Tetragonal SnPb2GeSe4 from first principles

SnPb2GeSe4 was built from SnSe (Fm-3m) by replacing 75% of the Sn by Pb in an ordered pattern, then replacing 33.3% of the Pb by Ge in an ordered pattern.

Method
VASP relaxed the cell in PBEsol, with PBE PAW potentials (Ge_d, Se, Sn_d, Pb_d), a 500 eV cutoff, Gaussian smearing of 0.02 eV. A copy was also relaxed with the machine-learned potential MACE-MPA-0 and r2SCAN (our DFT code).

Computing times, on virtual CPUs of a shared Intel Xeon (Granite Rapids) server
Method | k-points | One run
PBEsol (VASP) | 5×5×5 | not given
r2SCAN (our DFT code) | 5×5×5 | 29 s on 1 CPU
HSE03 (our DFT code) | 3×3×3 | 2.6 min on 1 CPU
MACE-MPA-0 | n/a | under 1 s on 1 CPU
One run is the wall time to compute the 8-atom cell from scratch, at fixed geometry with those k-points, plus any analysis of its bands, orbitals and charges, which differs between methods.

A machine-learned potential finds that this structure, once disturbed, distorts and gains at least 41 meV per atom.

Properties
Property | PBEsol | MACE-MPA-0 | r2SCAN
Formation energy (eV/atom) | −0.392 | −0.407 | −0.428
Volume per atom (Å³) | 26.42 | 27.93 | 27.37
Bulk modulus (GPa) | n/a | 48 | 53
Shear modulus (GPa) | n/a | 23 | 33
Debye temperature from elasticity (K) | n/a | 199 | 237

It has no band gap in PBEsol.

Stability
The polar vibrations of monochalcogenides of Ge, Sn or Pb are sensitive to the pseudopotential, the basis and, with a narrow gap or none, the k-mesh. Under one functional, two programs can differ on them by tens of cm⁻¹, and even on whether the cell is stable, so a difference between methods needn't come from the functional. At 0 K, PBEsol finds it unstable, with imaginary vibration at the zone centre (down to 130i cm⁻¹).

Structure
The crystal is tetragonal (P4/mmm). Its primitive cell in JSON:
{"lattice_angstrom": [[0.0, 0.0, 5.9573], [5.9573, 0.0, 0.0], [0.0, 5.956, 0.0]], "species": ["Se", "Se", "Se", "Se", "Ge", "Pb", "Pb", "Sn"], "fractional": [[0.5, 0.5, 0.5], [0.5, 0.0, 0.0], [0.0, 0.5, 0.0], [0.0, 0.0, 0.5], [0.0, 0.0, 0.0], [0.0, 0.5, 0.5], [0.5, 0.0, 0.5], [0.5, 0.5, 0.0]]}

Sn has 6 Se at 2.98 Å; Ge has 6 Se at 2.98 Å; Pb has 6 Se at 2.98 Å.